Relaxed structures: HfSTe

One point defect at a time was put into HfSTe: Te-on-S antisite; S-on-Te antisite. The perfect cell has 27 atoms. Its lattice was held, and the atoms relaxed.

A neutral Te-on-S antisite in HfSTe (P3m1), 27-atom cell, relaxed in PBE+D3(BJ) (GPAW):
{"group": "R3m", "cell": {"a": 11.211, "c": 18.69}, "sites": [["Hf", "9b", 0.1038, 0.5519, 0.7865], ["Hf", "9b", 0.111, 0.5555, 0.1204], ["Hf", "9b", 0.1111, 0.2222, 0.7872], ["S", "3a", 0, 0, 0.5248], ["S", "3a", 0, 0, 0.8583], ["S", "18c", 0.0025, 0.3342, 0.5256], ["Te", "3a", 0, 0, 0.2126], ["Te", "9b", 0.2207, 0.1104, 0.0194], ["Te", "9b", 0.222, 0.444, 0.0185], ["Te", "9b", 0.2221, 0.111, 0.6848]]}

A neutral S-on-Te antisite in HfSTe (P3m1), 27-atom cell, relaxed in PBE+D3(BJ) (GPAW):
{"group": "R3m", "cell": {"a": 11.211, "c": 18.69}, "sites": [["Hf", "9b", 0.2166, 0.1083, 0.3424], ["Hf", "9b", 0.2218, 0.4436, 0.342], ["Hf", "9b", 0.2219, 0.1109, 0.0097], ["S", "3a", 0, 0, 0.2658], ["S", "9b", 0.1083, 0.5542, 0.0822], ["S", "9b", 0.1098, 0.5549, 0.7471], ["S", "9b", 0.111, 0.222, 0.7465], ["Te", "3a", 0, 0, 0.5735], ["Te", "3a", 0, 0, 0.9073], ["Te", "18c", 0.0029, 0.335, 0.9073]]}
